Relaxed structures: GaAl2AsSb2

Biaxial strain was applied to GaAl2AsSb2 in the (11-20) plane. Positive strain is tensile. Indices refer to the conventional cell of the ordered crystal (P3m1). The atoms and the rest of the lattice relaxed, so that the only stress is the imposed one.

GaAl2AsSb2 (P3m1), -2% biaxial strain in the (11-20) plane, relaxed in PBE (VASP):
{"group": "Cm", "cell": {"a": 7.278, "b": 4.343, "c": 10.287, "beta": 90.0}, "sites": [["Al", "2a", 0.1656, 0.5, 0.3191], ["Al", "2a", 0.4987, 0.5, 0.0126], ["As", "2a", 0.0013, 0, 0.2522], ["Ga", "2a", 0.3308, 0, 0.666], ["Sb", "2a", 0.1677, 0.5, 0.5774], ["Sb", "2a", 0.3359, 0, 0.9227]]}

GaAl2AsSb2 (P3m1), -1% biaxial strain in the (11-20) plane, relaxed in PBE (VASP):
{"group": "Cm", "cell": {"a": 7.352, "b": 4.314, "c": 10.392, "beta": 90.0}, "sites": [["Al", "2a", 0.1661, 0.5, 0.3197], ["Al", "2a", 0.4993, 0.5, 0.0128], ["As", "2a", 0.0005, 0, 0.2514], ["Ga", "2a", 0.3323, 0, 0.6665], ["Sb", "2a", 0.1673, 0.5, 0.5772], ["Sb", "2a", 0.3344, 0, 0.9223]]}

GaAl2AsSb2 (P3m1), +1% biaxial strain in the (11-20) plane, relaxed in PBE (VASP):
{"group": "Cm", "cell": {"a": 7.501, "b": 4.264, "c": 10.602, "beta": 90.0}, "sites": [["Al", "2a", 0.3331, 0, 0.6795], ["Al", "2a", 0.4992, 0.5, 0.9865], ["As", "2a", 0.0006, 0, 0.7499], ["Ga", "2a", 0.1655, 0.5, 0.3326], ["Sb", "2a", 0.1676, 0.5, 0.0782], ["Sb", "2a", 0.3339, 0, 0.4233]]}

GaAl2AsSb2 (P3m1), +2% biaxial strain in the (11-20) plane, relaxed in PBE (VASP):
{"group": "Cm", "cell": {"a": 7.575, "b": 4.243, "c": 10.707, "beta": 90.0}, "sites": [["Al", "2a", 0.333, 0, 0.6792], ["Al", "2a", 0.4985, 0.5, 0.9863], ["As", "2a", 0.0011, 0, 0.7505], ["Ga", "2a", 0.1647, 0.5, 0.3323], ["Sb", "2a", 0.1683, 0.5, 0.0784], ["Sb", "2a", 0.3343, 0, 0.4234]]}

GaAl2AsSb2 (P3m1), +2% biaxial strain in the (11-20) plane, other dimensions held, relaxed in PBE (VASP):
{"group": "Cm", "cell": {"a": 7.575, "b": 4.288, "c": 10.707, "beta": 90.0}, "sites": [["Al", "2a", 0.3331, 0, 0.6793], ["Al", "2a", 0.499, 0.5, 0.9866], ["As", "2a", 0.0007, 0, 0.7504], ["Ga", "2a", 0.1653, 0.5, 0.3325], ["Sb", "2a", 0.1678, 0.5, 0.078], ["Sb", "2a", 0.334, 0, 0.4232]]}
